Computed properties of In4Ga2NPSb4 (Pmm2)

This crystal was built from In6NPSb4 (Pmm2; itself made from InSb by substitution) by replacing 33.3% of the In by Ga in an ordered pattern.

We optimised the atoms and lattice with plane-wave r2SCAN, keeping the symmetry. For comparison we relaxed it with the hybrid HSE06, PBEsol and the machine-learned potential PET-OMat-S.

Computing times, on virtual CPUs of a shared AMD EPYC server
Method | k-points | One run
r2SCAN | 7×2×5 | 2.2 min on 1 CPU
PBEsol | 7×2×5 | 90 s on 1 CPU
HSE06 | 7×2×5 | 2.2 min on 4 CPUs
PET-OMat-S | n/a | under 1 s on 1 CPU
One run is the wall time to compute the 12-atom cell from scratch, at fixed geometry with those k-points, plus any analysis of its bands, orbitals and charges, which differs between methods.

A machine-learned potential finds that this structure, once disturbed, distorts and gains at least 31 meV per atom. The formation energy's elemental references include orthorhombic P. HSE06 tends to make a metal's bands too wide and its moments too large, so a GGA is often nearer to measurement. The density of states is a broadened average over interpolated bands, and can be 20% or more from the value at the Fermi level itself.

The crystal is orthorhombic (Pmm2). Its primitive cell in extended XYZ format, in Å:
12
Lattice="4.1924 0 0 0 13.0324 0 0 0 6.0232" pbc="T T T"
N 2.096 6.516 1.447
P 0 0 4.323
In 0 10.984 5.81
In 0 2.049 5.81
In 2.096 4.799 2.791
In 2.096 8.233 2.791
Ga 2.096 0 3.091
Ga 0 6.516 0.541
Sb 2.096 10.842 1.604
Sb 2.096 2.191 1.604
Sb 0 4.597 4.669
Sb 0 8.435 4.669

Method | Formation energy (eV/atom) | Volume per atom (Å³) | Density of states within 0.4 eV of E_F (states/eV per atom)
r2SCAN | −0.075 | 27.42 | 0.13
HSE06 | −0.034 | 27.35 | 0.10
PBEsol | 0.034 | 26.91 | 0.16
PET-OMat-S | 0.014 | 28.43 | n/a

It has no band gap in r2SCAN. It has none in HSE06 either.

At 0 K, r2SCAN finds it unstable, with imaginary vibration at the zone centre (down to 162i cm⁻¹).